Relaxed structures: FeS2

In FeS2, every S atom was replaced by Se or Te. Each began in the structure of FeS2, and the atoms and the lattice relaxed within its symmetry.

FeSe2 (Pa-3), relaxed in PBEsol (VASP):
{"group": "Pa-3", "cell": {"a": 5.692}, "sites": [["Fe", "4a", 0, 0, 0], ["Se", "8c", 0.1258, 0.6258, 0.8742]]}

FeTe2 (Pa-3), relaxed in PBEsol (VASP):
{"group": "Pa-3", "cell": {"a": 6.178}, "sites": [["Fe", "4a", 0, 0, 0], ["Te", "8c", 0.1327, 0.6327, 0.8673]]}

FeTe2 (Pa-3), relaxed in LDA (GPAW):
{"group": "Pa-3", "cell": {"a": 6.111}, "sites": [["Fe", "4a", 0, 0, 0], ["Te", "8c", 0.133, 0.633, 0.867]]}
